Relaxed structures: MnPd4Cu3

In MnPd4Cu3, one Cu atom in 12 (site 2 of 3) was replaced by Ni or Ag. All runs used one cell of 32 atoms, in which the atoms and the lattice relaxed.

MnPd4Cu3 (P4/mmm), spin-polarized, not the ground state, relaxed in r2SCAN:
{"group": "P4/mmm", "cell": {"a": 4.257, "c": 6.016}, "sites": [["Cu", "1b", 0, 0, 0.5], ["Cu", "1c", 0.5, 0.5, 0], ["Cu", "1d", 0.5, 0.5, 0.5], ["Mn", "1a", 0, 0, 0], ["Pd", "4i", 0, 0.5, 0.2546]]}

MnPd4Cu3 (P4/mmm), spin-polarized, not the ground state, relaxed in r2SCAN+rVV10:
{"group": "P4/mmm", "cell": {"a": 4.238, "c": 5.987}, "sites": [["Cu", "1b", 0, 0, 0.5], ["Cu", "1c", 0.5, 0.5, 0], ["Cu", "1d", 0.5, 0.5, 0.5], ["Mn", "1a", 0, 0, 0], ["Pd", "4i", 0, 0.5, 0.2546]]}

Ni substituting for Cu (site 2 of 3) in MnPd4Cu3 (P4/mmm), 1 in 12, spin-polarized, not the ground state, relaxed in r2SCAN:
{"group": "I4/mmm", "cell": {"a": 8.517, "c": 12.005}, "sites": [["Cu", "2a", 0, 0, 0], ["Cu", "4c", 0, 0.5, 0], ["Cu", "4d", 0, 0.5, 0.25], ["Cu", "4e", 0, 0, 0.2503], ["Cu", "8f", 0.25, 0.25, 0.25], ["Mn", "8h", 0.2496, 0.2496, 0], ["Ni", "2b", 0, 0, 0.5], ["Pd", "16n", 0, 0.2491, 0.3734], ["Pd", "16n", 0, 0.2501, 0.1275]]}

Ni substituting for Cu (site 2 of 3) in MnPd4Cu3 (P4/mmm), 1 in 12, spin-polarized, not the ground state, relaxed in PBEsol:
{"group": "I4/mmm", "cell": {"a": 8.457, "c": 11.863}, "sites": [["Cu", "2a", 0, 0, 0], ["Cu", "4c", 0, 0.5, 0], ["Cu", "4d", 0, 0.5, 0.25], ["Cu", "4e", 0, 0, 0.2506], ["Cu", "8f", 0.25, 0.25, 0.25], ["Mn", "8h", 0.25, 0.25, 0], ["Ni", "2b", 0, 0, 0.5], ["Pd", "16n", 0, 0.2493, 0.3741], ["Pd", "16n", 0, 0.2499, 0.1266]]}

Ag substituting for Cu (site 2 of 3) in MnPd4Cu3 (P4/mmm), 1 in 12, spin-polarized, not the ground state, relaxed in r2SCAN:
{"group": "I4/mmm", "cell": {"a": 8.553, "c": 12.087}, "sites": [["Ag", "2b", 0, 0, 0.5], ["Cu", "2a", 0, 0, 0], ["Cu", "4c", 0, 0.5, 0], ["Cu", "4d", 0, 0.5, 0.25], ["Cu", "4e", 0, 0, 0.2515], ["Cu", "8f", 0.25, 0.25, 0.25], ["Mn", "8h", 0.2492, 0.2492, 0.5], ["Pd", "16n", 0, 0.2486, 0.1267], ["Pd", "16n", 0, 0.2572, 0.3692]]}

Ag substituting for Cu (site 2 of 3) in MnPd4Cu3 (P4/mmm), 1 in 12, spin-polarized, not the ground state, relaxed in PBEsol:
{"group": "I4/mmm", "cell": {"a": 8.492, "c": 11.947}, "sites": [["Ag", "2b", 0, 0, 0.5], ["Cu", "2a", 0, 0, 0], ["Cu", "4c", 0, 0.5, 0], ["Cu", "4d", 0, 0.5, 0.25], ["Cu", "4e", 0, 0, 0.2515], ["Cu", "8f", 0.25, 0.25, 0.25], ["Mn", "8h", 0.249, 0.249, 0.5], ["Pd", "16n", 0, 0.2487, 0.1259], ["Pd", "16n", 0, 0.257, 0.3701]]}

Ag substituting for Cu (site 2 of 3) in MnPd4Cu3 (P4/mmm), 1 in 12, spin-polarized, not the ground state, relaxed in r2SCAN+rVV10:
{"group": "I4/mmm", "cell": {"a": 8.514, "c": 12.031}, "sites": [["Ag", "2b", 0, 0, 0.5], ["Cu", "2a", 0, 0, 0], ["Cu", "4c", 0, 0.5, 0], ["Cu", "4d", 0, 0.5, 0.25], ["Cu", "4e", 0, 0, 0.2515], ["Cu", "8f", 0.25, 0.25, 0.25], ["Mn", "8h", 0.2492, 0.2492, 0.5], ["Pd", "16n", 0, 0.2486, 0.1266], ["Pd", "16n", 0, 0.2571, 0.3693]]}
